Crystal record: MgHf2Zr (P4mm)

The starting structure is a calculated one from the Open Quantum Materials Database.

How was it computed?
The geometry is from r2SCAN (our DFT code, 500 eV cutoff) under symmetry constraints. Values from PBEsol (our DFT code) follow a separate relaxation.

Computing times, on virtual CPUs of a shared AMD EPYC server
Method | k-points | One run
r2SCAN (our DFT code) | 11×11×4 | 44 s on 1 CPU
PBEsol (our DFT code) | 11×11×4 | 28 s on 1 CPU
r2SCAN-L (VASP) | 11×11×4 | not given
LAK (VASP) | 11×11×4 | not given
sX-LDA (VASP) | 10×10×4 | not given
HSE06 (our DFT code) | 9×9×3 | 63 s on 2 CPUs
One run is the wall time to compute the 4-atom cell from scratch, at fixed geometry with those k-points, plus any analysis of its bands, orbitals and charges, which differs between methods. sX-LDA (VASP) takes its exact exchange from every second k-point along each axis.

The plasma energy is the unscreened one, from the bands' slopes on the Fermi surface, which was sampled on a fine grid of its own, and not on the k-mesh. It is not the plasmon's energy, which is shifted by transitions between bands. Among metals that have been measured, Drude fits to optical data mostly come within 10% of such values for simple and noble metals. They are up to about 40% lower for transition metals and their compounds, and lower still for strongly correlated ones. The mean over directions is a root mean square. Spin-orbit coupling can matter with Hf: in tests on metals with 5d elements, it lowered the plasma energy by 5% typically and 17% at most. The resistivity is only the part that phonons cause in a perfect, ordered crystal, by the Boltzmann equation with harmonic phonons and no thermal expansion. In tests, half of 74 compounds measured 1.1 to 2 times r2SCAN's value, or 1.2 to 2.1 times PBEsol's, in part from their defects. A quarter measured more, carbides often several times as much, and a few about a third less than was computed. Spin-orbit coupling is left out, and can matter with Hf: in tests with Ta, W, Re, Ir and Pt, leaving it out put the resistivity 4 to 36% low. The mean over directions is the inverse of the mean conductivity, and is near a polycrystal's value.

Where are the atoms?
The crystal is tetragonal (P4mm). Its primitive cell in extended XYZ format, in Å:
4
Lattice="3.1285 0 0 0 3.1285 0 0 0 9.2384" pbc="T T T"
Mg 0 0 0.006
Zr 1.564 1.564 6.814
Hf 0 0 4.558
Hf 1.564 1.564 2.4

What does the calculation predict?
Property | Method and value
Formation energy (eV/atom) | r2SCAN gives 0.022, PBEsol gives 0.017
Volume per atom (Å³) | r2SCAN gives 22.61, PBEsol gives 21.92
Resistivity from phonons at 300 K (mean over directions), in μΩ cm | r2SCAN gives 50.2, PBEsol gives 39.9
Drude plasma energy (mean over directions), in eV | r2SCAN gives 3.76, PBEsol gives 4.00

It has no band gap in r2SCAN, and the states at the Fermi level are mainly Hf d and Zr d. It has none in sX-LDA or HSE06 either.

What is known of its stability?
At 0 K, r2SCAN finds no imaginary vibration in a supercell of 128 atoms. In r2SCAN it is unstable against its elements.